Crystal record: TlGeI3 (R3m)

TlGeI3 was modelled from CsGeI3 (R3m) by replacing Cs by Tl.

We optimised the atoms and lattice with plane-wave r2SCAN in VASP, keeping the symmetry. We then ran G0W0@PBE (VASP) on the result. For comparison we relaxed it with PBEsol (VASP) and the machine-learned potential PET-OMat-S.

Computing times, on virtual CPUs of a shared Intel Xeon server
Method | k-points | One run
r2SCAN (VASP) | 5×5×5 | not given
r2SCAN (GPAW) | 5×5×5 | 2.5 min on 2 CPUs
PBEsol (VASP) | 5×5×5 | not given
MS2 (GPAW) | 5×5×5 | 2.2 min on 2 CPUs
HSE06@PBE (GPAW) | 3×3×3 | 33 s on 2 CPUs
G0W0@PBE (VASP) | 2×2×2 | not given
PET-OMat-S | n/a | under 1 s on 1 CPU
One run is the wall time to compute the 5-atom cell from scratch, at fixed geometry with those k-points, plus any analysis of its bands, orbitals and charges, which differs between methods.

An atom moved by 0.8 Å as the cell relaxed, so its bonds may not be those that it was built with. A machine-learned potential finds that this structure, once disturbed, distorts and gains at least 19 meV per atom. The G0W0@PBE gap is rough, as its k-mesh is coarse. Spin-orbit coupling is left out of the properties listed below, though the crystal holds I and Tl. The formation energy's elemental references include the I2 molecule.

Property | r2SCAN | G0W0@PBE | PBEsol | PET-OMat-S
Band gap (eV) | 1.09 | 1.44 | 0.43 | n/a
Formation energy (eV/atom) | −0.593 | n/a | −0.567 | −0.556
Volume per atom (Å³) | 43.64 | n/a | 39.51 | 46.36
Harmonic-mean electron mass (m_e) | 0.334 | n/a | 0.161 | n/a
Harmonic-mean hole mass (m_e) | 0.19 | n/a | 0.07 | n/a
Highest TO phonon at Γ (cm⁻¹) | n/a | n/a | 102 | 146

In r2SCAN the gap is direct; the valence edge is mainly I p and Ge s; the conduction edge is mainly Ge p.

At 0 K, PBEsol finds a vibration that is very soft or unstable.

The crystal is trigonal (R3m). Its primitive cell in extended XYZ format, in Å:
5
Lattice="4.1219 2.3798 3.7073 -4.1219 2.3798 3.7073 0 -4.7596 3.7073" pbc="T T T"
Ge 0 0 5.819
I -2.051 1.184 7.219
I 0 -2.368 7.219
I 2.051 1.184 7.219
Tl 0 0 1.02

Tl has 3 I at 3.45 Å; Ge has 6 I at 2.75 to 3.32 Å.